Relaxed structures: LaAlO3

Films of LaAlO3 with (11-20) faces were cut to different thicknesses. Each has the bulk's composition, and bare surfaces. The in-plane lattice was held at the bulk's, and all atoms relaxed.

The (11-20) surface of LaAlO3 (R-3c), 5.4 Å film, relaxed in PBEsol (VASP):
20
Lattice="5.3348 0 0 -0.036 7.5572 0 0 0 18.1584" pbc="T T F"
O 4.263 0 6.774
O 1.054 3.778 6.774
La -0.009 1.889 7.615
La -0.027 5.668 7.609
O 2.658 1.889 7.846
O 2.64 5.668 7.847
Al 2.448 3.78 7.931
Al 2.833 7.556 7.931
O 4.177 3.78 8.63
O 1.104 7.555 8.63
O 1.51 3.78 9.528
O 3.771 7.555 9.528
Al 5.115 3.78 10.228
Al 0.166 7.556 10.228
O -0.009 1.889 10.313
O -0.027 5.668 10.311
La 2.658 1.889 10.544
La 2.64 5.668 10.55
O 1.596 0 11.385
O 3.721 3.778 11.385

The (11-20) surface of LaAlO3 (R-3c), 8.0 Å film, relaxed in PBEsol (VASP):
30
Lattice="5.3348 0 0 -0.036 7.5572 0 0 0 20.8348" pbc="T T F"
O 0.989 3.78 6.75
O 4.292 7.556 6.75
La -0.009 1.889 7.665
O 2.658 1.889 7.724
La -0.027 5.668 7.666
O 2.64 5.668 7.737
Al 2.863 0 7.832
Al 2.453 3.778 7.832
O 1.18 0.002 8.752
O 4.137 3.776 8.752
O 3.815 0.004 9.387
O 1.501 3.775 9.387
Al 0 0 10.417
O -0.009 1.889 10.424
La 2.658 1.889 10.416
Al -0.018 3.779 10.417
O -0.027 5.668 10.411
La 2.64 5.668 10.419
O 3.797 3.782 11.447
O 1.483 7.554 11.447
O 1.162 3.781 12.083
O 4.119 7.555 12.083
Al 2.471 0 13.003
Al 2.845 3.779 13.003
O 2.658 1.889 13.098
O 2.64 5.668 13.111
La -0.009 1.889 13.169
La -0.027 5.668 13.17
O 1.007 0.001 14.085
O 4.31 3.777 14.085

The (11-20) surface of LaAlO3 (R-3c), 10.7 Å film, relaxed in PBEsol (VASP):
40
Lattice="5.3348 0 0 -0.036 7.5572 0 0 0 23.5112" pbc="T T F"
O 0.977 3.78 6.748
O 4.303 7.556 6.748
La -0.009 1.889 7.671
O 2.658 1.889 7.715
La -0.027 5.668 7.671
O 2.64 5.668 7.729
Al 2.872 0 7.83
Al 2.445 3.778 7.83
O 1.193 0.003 8.776
O 4.123 3.776 8.776
O 3.824 0.004 9.373
O 1.493 3.774 9.373
Al 0.023 0 10.407
O -0.009 1.889 10.408
La 2.658 1.889 10.425
Al 5.294 3.779 10.407
O -0.027 5.668 10.393
La 2.64 5.668 10.427
O 3.778 3.784 11.527
O 1.503 7.552 11.527
O 1.111 3.784 11.984
O 4.17 7.552 11.984
Al 2.69 0 13.104
La -0.009 1.889 13.086
O 2.658 1.889 13.103
Al 2.627 3.779 13.104
La -0.027 5.668 13.084
O 2.64 5.668 13.118
O 1.156 0.004 14.138
O 4.16 3.774 14.138
O 3.861 0.003 14.735
O 1.456 3.776 14.735
Al 0.204 0 15.681
Al 5.112 3.778 15.681
O -0.009 1.889 15.796
La 2.658 1.889 15.84
O -0.027 5.668 15.782
La 2.64 5.668 15.84
O 3.645 3.78 16.764
O 1.636 7.556 16.764
